Relaxed structures: InAlBAs3

In InAlBAs3, one In atom in 4 was replaced by Cd or Hg. All runs used one cell of 24 atoms, in which the atoms and the lattice relaxed.

Cd substituting for In in InAlBAs3 (P3m1), 1 in 4, relaxed in PBE (GPAW):
{"group": "P3m1", "cell": {"a": 7.773, "c": 10.029}, "sites": [["Al", "1b", "1/3", "2/3", 0.6812], ["Al", "3d", 0.3345, 0.1673, 0.685], ["As", "1a", 0, 0, 0.0456], ["As", "1b", "1/3", "2/3", 0.4364], ["As", "1c", "2/3", "1/3", 0.7798], ["As", "3d", 0.1675, 0.3349, 0.7764], ["As", "3d", 0.3221, 0.1611, 0.4416], ["As", "3d", 0.5005, 0.0011, 0.0512], ["B", "1c", "2/3", "1/3", 0.9879], ["B", "3d", 0.1654, 0.3309, 0.9845], ["Cd", "1a", 0, 0, 0.3], ["In", "3d", 0.503, 0.006, 0.3177]]}

Hg substituting for In in InAlBAs3 (P3m1), 1 in 4, relaxed in PBE (GPAW):
{"group": "P3m1", "cell": {"a": 7.777, "c": 10.041}, "sites": [["Al", "1b", "1/3", "2/3", 0.681], ["Al", "3d", 0.3347, 0.1673, 0.6857], ["As", "1a", 0, 0, 0.0427], ["As", "1b", "1/3", "2/3", 0.4366], ["As", "1c", "2/3", "1/3", 0.7805], ["As", "3d", 0.1676, 0.3352, 0.7767], ["As", "3d", 0.3231, 0.1616, 0.4421], ["As", "3d", 0.5004, 0.0008, 0.0516], ["B", "1c", "2/3", "1/3", 0.9884], ["B", "3d", 0.1664, 0.3329, 0.9846], ["Hg", "1a", 0, 0, 0.2947], ["In", "3d", 0.5026, 0.0051, 0.318]]}
